Relaxed structures: Mg

One point defect at a time was put into pure Mg: Mg vacancy; H interstitial. The perfect cell has 36 atoms. Its lattice was held, and the atoms relaxed.

A neutral Mg vacancy in Mg (Fm-3m), 36-atom cell, relaxed in PBEsol (VASP):
{"group": "I4/mmm", "cell": {"a": 13.474, "c": 8.983}, "sites": [["Mg", "2b", 0, 0, 0.5], ["Mg", "4d", 0, 0.5, 0.25], ["Mg", "8h", 0.1657, 0.1657, 0], ["Mg", "8h", 0.1665, 0.1665, 0.5], ["Mg", "8i", 0, 0.3315, 0], ["Mg", "8j", 0, 0.3332, 0.5], ["Mg", "16k", 0.1669, 0.3331, 0.25], ["Mg", "16n", 0, 0.1651, 0.2477]]}

A neutral H interstitial in Mg (Fm-3m), 36-atom cell, relaxed in PBEsol (VASP):
37
Lattice="0 -7.334 -5.1864 0 -1.8335 10.3728 -9.5272 -3.667 -2.5932" pbc="T T T"
Mg -7.949 -10.105 -5.197
Mg -6.359 -9.18 -2.596
Mg -7.95 -6.435 -2.61
Mg -4.763 -6.438 -2.604
Mg -1.593 -6.435 -2.602
Mg -3.178 -3.691 -2.604
Mg -0.007 -3.691 -2.604
Mg -1.593 -8.268 -0.055
Mg -9.51 -10.999 0.001
Mg -7.941 -8.26 -0.003
Mg -4.768 -8.266 -0.009
Mg -6.353 -5.513 -0.003
Mg -3.179 -5.514 -0.01
Mg -0.006 -5.514 -0.01
Mg -4.763 -2.768 -0.017
Mg -1.593 -2.768 -0.015
H -1.593 -8.264 1.944
Mg -7.941 -10.09 2.586
Mg -4.768 -10.098 2.582
Mg -6.354 -7.346 2.585
Mg -3.203 -7.332 2.594
Mg -7.944 -4.599 2.584
Mg -4.771 -4.593 2.591
Mg -1.593 -4.595 2.586
Mg -3.178 -1.853 2.578
Mg -0.007 -1.853 2.578
Mg -6.353 -9.174 5.175
Mg -3.18 -9.181 5.175
Mg -7.945 -6.431 5.176
Mg -4.772 -6.423 5.179
Mg -1.593 -6.427 5.178
Mg -6.358 -3.679 5.178
Mg -3.181 -3.686 5.172
Mg -0.005 -3.686 5.172
Mg -6.36 -5.507 7.769
Mg -1.593 -2.794 7.777
Mg -0.005 -1.847 10.362
